Relaxed structures: Ti5Pt5Ge2Si3

One point defect at a time was put into Ti5Pt5Ge2Si3: Ge-on-Si antisite (site 2 of 2); Ti vacancy (site 1 of 3). The perfect cell has 30 atoms. Its lattice was held, and the atoms relaxed.

A neutral Ge-on-Si antisite (site 2 of 2) in Ti5Pt5Ge2Si3 (Imm2), 30-atom cell, relaxed in r2SCAN:
30
Lattice="4.1694 0 5.9019 4.1694 0 -5.9019 2.0847 10.4268 -2.951" pbc="T T T"
Si 4.169 0 -5.9
Ti 6.251 6.261 -5.912
Ti 6.254 10.416 -5.906
Pt 6.218 4.217 -4.428
Pt 6.256 8.34 -4.381
Ge 6.256 2.089 -2.95
Si 6.255 6.256 -2.953
Ti 4.169 4.169 -2.949
Ti 4.17 8.344 -2.95
Ti 8.339 8.332 -2.944
Si 6.255 10.42 -2.947
Pt 8.339 6.211 -1.502
Pt 4.169 6.254 -1.526
Pt 8.337 10.425 -1.519
Pt 4.169 2.036 -1.447
Ti 2.083 2.091 0.009
Ti 6.256 2.089 0.01
Ge 4.17 4.174 0
Si 8.339 4.175 -0.001
Ti 6.257 6.263 -0.009
Ge 4.17 8.341 -0.001
Ge 8.338 8.335 -0.003
Pt 2.087 0.004 1.432
Pt 6.29 4.217 1.474
Pt 6.252 8.346 1.52
Ti 4.169 4.168 2.947
Si 6.254 6.258 2.948
Ti 4.169 0.002 2.951
Ge 6.252 2.087 2.951
Pt 4.169 2.084 4.478

A neutral Ge-on-Si antisite (site 2 of 2) in Ti5Pt5Ge2Si3 (Imm2), 30-atom cell, relaxed in PBEsol:
30
Lattice="4.1504 0 5.8748 4.1504 0 -5.8748 2.0752 10.3788 -2.9374" pbc="T T T"
Si 4.15 0 -5.872
Ti 6.223 6.233 -5.886
Ti 6.226 10.368 -5.88
Pt 6.19 4.197 -4.407
Pt 6.228 8.301 -4.361
Ge 6.228 2.079 -2.937
Ti 4.15 4.148 -2.935
Si 6.226 6.228 -2.938
Ti 4.15 8.305 -2.936
Ti 8.301 8.293 -2.93
Si 6.226 10.371 -2.933
Pt 4.15 6.225 -1.519
Pt 8.301 6.182 -1.496
Pt 8.299 10.377 -1.512
Pt 4.151 2.027 -1.441
Ti 2.074 2.082 0.009
Ti 6.227 2.081 0.01
Ge 4.151 4.155 0
Si 8.301 4.156 -0.001
Ti 6.228 6.235 -0.01
Ge 4.151 8.302 -0.002
Ge 8.3 8.296 -0.003
Pt 2.077 0.004 1.426
Pt 6.261 4.198 1.467
Pt 6.224 8.308 1.513
Ti 4.15 0.002 2.937
Ge 6.223 2.078 2.937
Ti 4.15 4.147 2.933
Si 6.225 6.229 2.935
Pt 4.15 2.074 4.457

A neutral Ti vacancy (site 1 of 3) in Ti5Pt5Ge2Si3 (Imm2), 30-atom cell, relaxed in r2SCAN:
29
Lattice="4.1694 0 5.9019 4.1694 0 -5.9019 2.0847 10.4268 -2.951" pbc="T T T"
Si 4.172 0.013 -5.889
Ti 6.283 6.306 -5.894
Ti 6.279 10.38 -5.882
Ge 4.17 8.336 -5.839
Pt 6.24 4.226 -4.495
Pt 6.291 8.349 -4.303
Ge 6.254 2.116 -2.975
Ti 4.17 4.175 -2.987
Si 2.086 6.241 -2.949
Si 6.25 6.245 -2.945
Ti 4.17 8.332 -2.875
Pt 4.156 2.073 -1.463
Pt 4.17 6.197 -1.49
Pt 8.336 6.272 -1.516
Pt 8.337 10.338 -1.535
Si 4.163 0.009 0.018
Ti 6.252 2.049 -0.038
Ti 2.085 2.087 -0.012
Si 4.168 4.155 -0.033
Si 8.338 4.206 -0.05
Ti 6.225 6.292 0.016
Ti 6.228 10.393 0.027
Ge 4.173 8.333 0.062
Pt 6.268 4.188 1.404
Pt 2.085 0.013 1.453
Pt 6.232 8.35 1.586
Ge 6.252 2.067 2.904
Ti 4.167 4.212 2.889
Pt 4.182 2.116 4.439

A neutral Ti vacancy (site 1 of 3) in Ti5Pt5Ge2Si3 (Imm2), 30-atom cell, relaxed in PBEsol:
29
Lattice="4.1504 0 5.8748 4.1504 0 -5.8748 2.0752 10.3788 -2.9374" pbc="T T T"
Si 4.157 0.019 -5.862
Ti 6.251 6.28 -5.868
Ti 6.248 10.33 -5.856
Ge 4.149 8.296 -5.808
Pt 6.212 4.207 -4.475
Pt 6.267 8.311 -4.276
Ge 6.226 2.108 -2.962
Ti 4.151 4.153 -2.975
Si 2.08 6.206 -2.935
Si 6.22 6.213 -2.93
Ti 4.151 8.293 -2.859
Pt 4.137 2.063 -1.458
Pt 4.152 6.168 -1.482
Pt 8.299 6.253 -1.515
Pt 8.3 10.281 -1.536
Si 8.3 4.191 -0.054
Si 4.143 0.012 0.018
Ti 6.224 2.037 -0.038
Ti 2.075 2.08 -0.012
Si 4.15 4.135 -0.032
Ti 6.199 6.266 0.016
Ti 6.203 10.344 0.028
Ge 4.154 8.295 0.061
Pt 2.076 0.013 1.448
Pt 6.24 4.169 1.395
Pt 6.193 8.311 1.593
Ge 6.224 2.053 2.885
Ti 4.149 4.193 2.876
Pt 4.163 2.106 4.416
